Relaxed structures: ZnGa2S4

Sheets with different numbers of (0001) layers were taken from layered ZnGa2S4, stacked as in the bulk. Indices refer to the conventional cell of the ordered crystal (R-3m). Each sheet stands free in vacuum, and its atoms and in-plane lattice relaxed.

ZnGa2S4 (R-3m), relaxed in PBE+D3(BJ):
{"group": "R-3m", "cell": {"a": 3.671, "c": 36.238}, "sites": [["Ga", "6c", 0, 0, 0.2373], ["S", "6c", 0, 0, 0.1242], ["S", "6c", 0, 0, 0.298], ["Zn", "3a", 0, 0, 0]]}

A sheet of ZnGa2S4 (R-3m), 1 layer, relaxed in PBE+D3(BJ):
7
Lattice="3.6701 0 0 -1.8351 3.1784 0 0 0 22.0034" pbc="T T F"
S 0 0 6.491
Ga 1.835 1.059 7.521
S 1.835 1.059 9.721
Zn 0 0 11.002
S 0 2.119 12.282
Ga 0 2.119 14.483
S 0 0 15.512

A sheet of ZnGa2S4 (R-3m), 2 layers, relaxed in PBE+D3(BJ):
14
Lattice="3.6697 0 0 -1.8349 3.1781 0 0 0 34.0823" pbc="T T F"
S 0 0 6.474
Ga 1.835 1.059 7.504
S 1.835 1.059 9.705
Zn 0 0 10.986
S 0 2.119 12.266
Ga 0 2.119 14.467
S 0 0 15.491
S 0 2.119 18.592
Ga 0 0 19.616
S 0 0 21.816
Zn 0 2.119 23.097
S 1.835 1.059 24.378
Ga 1.835 1.059 26.578
S 0 2.119 27.608
